Relaxed structures: Hf6Fe5Ni

One point defect at a time was put into Hf6Fe5Ni: Fe vacancy (site 2 of 3); Hf-on-Fe antisite (site 2 of 3). The perfect cell has 24 atoms. Its lattice was held, and the atoms relaxed.

Hf6Fe5Ni (Immm), relaxed in r2SCAN:
{"group": "Immm", "cell": {"a": 4.434, "b": 6.239, "c": 13.294}, "sites": [["Fe", "2b", 0, 0.5, 0.5], ["Fe", "4i", 0, 0, 0.1658], ["Fe", "4j", 0, 0.5, 0.168], ["Hf", "4g", 0, 0.2486, 0], ["Hf", "8l", 0, 0.2504, 0.3326], ["Ni", "2c", 0, 0, 0.5]]}

A neutral Fe vacancy (site 2 of 3) in Hf6Fe5Ni (Immm), 24-atom cell, relaxed in r2SCAN:
23
Lattice="4.4338 6.2389 0 4.4338 -6.2389 0 -2.2169 -3.1194 -6.6468" pbc="T T T"
Hf 2.211 -7.809 -6.642
Hf 2.209 -4.631 -6.608
Hf 2.225 -1.608 -6.608
Ni 0 0 -6.64
Hf 2.222 1.57 -6.642
Fe 2.217 -6.285 -4.421
Hf 4.401 -4.649 -4.418
Hf 0.033 -1.59 -4.418
Hf 4.402 -1.586 -4.418
Fe 2.217 0.046 -4.421
Hf 4.466 1.586 -4.418
Fe 2.217 3.119 -4.444
Hf 2.215 -4.663 -2.263
Hf 2.219 -1.576 -2.263
Fe 4.46 -3.105 -2.187
Hf 6.65 -1.545 -2.233
Fe 0 0 -2.221
Fe 4.434 0 -2.2
Hf 2.218 1.545 -2.233
Fe 4.408 3.105 -2.187
Ni 2.217 -3.119 -0.008
Fe 2.199 -0.014 -0.037
Fe 6.669 0.014 -0.037

A neutral Fe vacancy (site 2 of 3) in Hf6Fe5Ni (Immm), 24-atom cell, relaxed in PBEsol:
23
Lattice="4.4018 6.1836 0 4.4018 -6.1836 0 -2.2009 -3.0918 -6.6016" pbc="T T T"
Hf 2.196 -7.74 -6.597
Hf 2.194 -4.594 -6.568
Hf 2.207 -1.59 -6.568
Hf 2.206 1.556 -6.597
Fe 2.201 -6.227 -4.393
Hf 4.374 -4.611 -4.385
Hf 0.028 -1.573 -4.385
Hf 4.373 -1.569 -4.387
Fe 2.201 0.043 -4.393
Hf 4.43 1.569 -4.387
Fe 2.201 3.092 -4.413
Hf 2.198 -4.625 -2.244
Fe 4.426 -3.078 -2.17
Hf 2.204 -1.558 -2.244
Hf 6.6 -1.532 -2.221
Fe 0 0 -2.206
Fe 4.402 0 -2.185
Hf 2.203 1.532 -2.221
Fe 4.378 3.078 -2.17
Ni 2.201 -3.092 -0.003
Fe 2.185 -0.014 -0.035
Fe 6.619 0.014 -0.035
Ni 2.201 3.092 -0.001

A neutral Hf-on-Fe antisite (site 2 of 3) in Hf6Fe5Ni (Immm), 24-atom cell, relaxed in r2SCAN:
24
Lattice="4.4338 6.2389 0 4.4338 -6.2389 0 -2.2169 -3.1194 -6.6468" pbc="T T T"
Fe -0.013 -3.114 -6.645
Fe 4.447 -3.125 -6.645
Fe 2.214 -6.218 -4.403
Hf 4.527 -4.717 -4.422
Hf 2.217 -3.119 -4.445
Hf -0.094 -1.522 -4.422
Hf 4.524 -1.528 -4.418
Fe 2.22 -0.021 -4.403
Hf 4.343 1.528 -4.418
Fe 2.217 3.119 -4.441
Hf 2.232 -4.74 -2.155
Fe 4.451 -3.127 -2.236
Hf 6.661 -1.566 -2.215
Hf 2.202 -1.499 -2.155
Fe 0 0 -2.186
Fe 4.434 0 -2.201
Hf 2.206 1.566 -2.215
Fe 4.416 3.127 -2.236
Hf 4.444 -1.604 -0.075
Hf 4.423 1.604 -0.075
Hf 4.442 -4.703 -0.011
Ni 2.217 -3.119 -0.001
Ni 2.217 3.119 -0.033
Hf 4.425 4.703 -0.011

A neutral Hf-on-Fe antisite (site 2 of 3) in Hf6Fe5Ni (Immm), 24-atom cell, relaxed in PBEsol:
24
Lattice="4.4018 6.1836 0 4.4018 -6.1836 0 -2.2009 -3.0918 -6.6016" pbc="T T T"
Fe -0.008 -3.087 -6.597
Fe 4.41 -3.096 -6.597
Ni 4.402 0 -6.598
Fe 2.196 -6.161 -4.377
Hf 4.5 -4.677 -4.391
Hf 2.201 -3.092 -4.411
Hf -0.098 -1.506 -4.391
Hf 4.496 -1.513 -4.388
Fe 2.205 -0.023 -4.377
Hf 4.308 1.513 -4.388
Fe 2.201 3.092 -4.41
Fe 4.415 -3.098 -2.225
Hf 6.612 -1.553 -2.2
Fe 0 0 -2.171
Fe 4.402 0 -2.187
Hf 2.192 1.553 -2.2
Fe 4.388 3.098 -2.225
Hf 2.214 -4.702 -2.14
Hf 2.188 -1.482 -2.14
Hf 4.412 -1.592 -0.076
Hf 4.392 1.592 -0.076
Hf 4.41 -4.663 -0.013
Ni 2.201 3.092 -0.03
Hf 4.393 4.663 -0.013
